Crystal record: CaVS3 (Cmc21)

This crystal was derived from BaVS3 (Cmc21) by replacing Ba by Ca.

PBEsol: plane-wave DFT (VASP), gave the structure
SevenNet-0: machine-learned potential, relaxed for itself
r2SCAN: meta-GGA DFT (VASP), at the PBEsol geometry
HSE06: hybrid DFT (VASP), at the PBEsol geometry

Computing times, on virtual CPUs of a shared Intel Xeon server
Method | k-points | One run
PBEsol (VASP) | 5×5×6 | not given
r2SCAN (VASP) | 5×5×6 | not given
HSE06 (VASP) | 3×3×3 | not given
SevenNet-0 | n/a | under 1 s on 1 CPU
PBEsol+DMFT (w2dynamics) | 6×6×6 | 7.1 min on 8 CPUs
One run is the wall time to compute the 10-atom cell from scratch, at fixed geometry with those k-points, plus any analysis of its bands, orbitals and charges, which differs between methods. DMFT's k-points and times are for primitive cells, which can have fewer atoms, and one run covers its bands and all the iterations of its loop.

A machine-learned potential finds that this structure, once disturbed, distorts and gains at least 98 meV per atom. The formation energy's elemental references include the S8 molecule. The density of states is a broadened average over interpolated bands, and can be 20% or more from the value at the Fermi level itself. The spins were started parallel, and another order may lie lower.

Property | Method and value
Formation energy (eV/atom) | PBEsol gives −1.237, SevenNet-0 gives −1.179
Spin moment per atom (μB) | PBEsol gives 0.11, r2SCAN gives 0.16, HSE06 gives 0.20
Volume per atom (Å³) | PBEsol gives 18.61, SevenNet-0 gives 20.94
Density of states at E_F (states/eV per atom) | PBEsol gives 0.51, r2SCAN gives 0.36

It has no band gap in PBEsol, and the states at the Fermi level are mainly V d. Dynamical mean-field theory (PBEsol+DMFT in w2dynamics; U = 4.9 eV and J = 0.64 eV on V d; a static U of 3 eV on S p) describes the paramagnet at 600 K. Such results depend on U and J, and some true Mott insulators stay metals. The paramagnet is a Fermi liquid. It has a mass enhancement of 1.7 and no large unscreened d moment.

At 0 K, SevenNet-0 finds it unstable, with imaginary vibration at the zone centre (down to 89i cm⁻¹).

The crystal is orthorhombic (Cmc21). Its primitive cell in POSCAR format:
CaVS3
1.0
3.2039 -5.3956 0
3.2039 5.3956 0
0 0 5.3831
S V Ca
6 2 2
Direct
0.6758 0.3242 0.0328
0.3242 0.6758 0.5328
0.8444 0.665 0.4866
0.1556 0.335 0.9866
0.335 0.1556 0.4866
0.665 0.8444 0.9866
0.5279 0.4721 0.757
0.4721 0.5279 0.257
0.8448 0.1552 0.485
0.1552 0.8448 0.985